Relaxed structures: SrCaFe2O6

In SrCaFe2O6, every Fe atom was replaced by Al, Ru or Sn. Each began in the structure of SrCaFe2O6, and the atoms and the lattice relaxed within its symmetry.

SrCaFe2O6 (P4/mmm), spin-polarized, unstable to distortion according to a learned potential, relaxed in PBE (Quantum ESPRESSO):
{"group": "P4/mmm", "cell": {"a": 5.387, "c": 3.812}, "sites": [["Ca", "1a", 0, 0, 0], ["Fe", "2e", 0, 0.5, 0.5], ["O", "2f", 0, 0.5, 0], ["O", "4k", 0.2464, 0.2464, 0.5], ["Sr", "1c", 0.5, 0.5, 0]]}

SrCaRu2O6 (P4/mmm), spin-polarized, unstable to distortion according to a learned potential, relaxed in PBE (Quantum ESPRESSO):
{"group": "P4/mmm", "cell": {"a": 5.584, "c": 3.941}, "sites": [["Ca", "1a", 0, 0, 0], ["O", "2f", 0, 0.5, 0], ["O", "4k", 0.2452, 0.2452, 0.5], ["Ru", "2e", 0, 0.5, 0.5], ["Sr", "1c", 0.5, 0.5, 0]]}

SrCaAl2O6 (P4/mmm), held on the lattice of SrCaFe2O6, relaxed in PBE (Quantum ESPRESSO):
{"group": "P4/mmm", "cell": {"a": 5.387, "c": 3.812}, "sites": [["Al", "2e", 0, 0.5, 0.5], ["Ca", "1a", 0, 0, 0], ["O", "2f", 0, 0.5, 0], ["O", "4k", 0.2465, 0.2465, 0.5], ["Sr", "1c", 0.5, 0.5, 0]]}
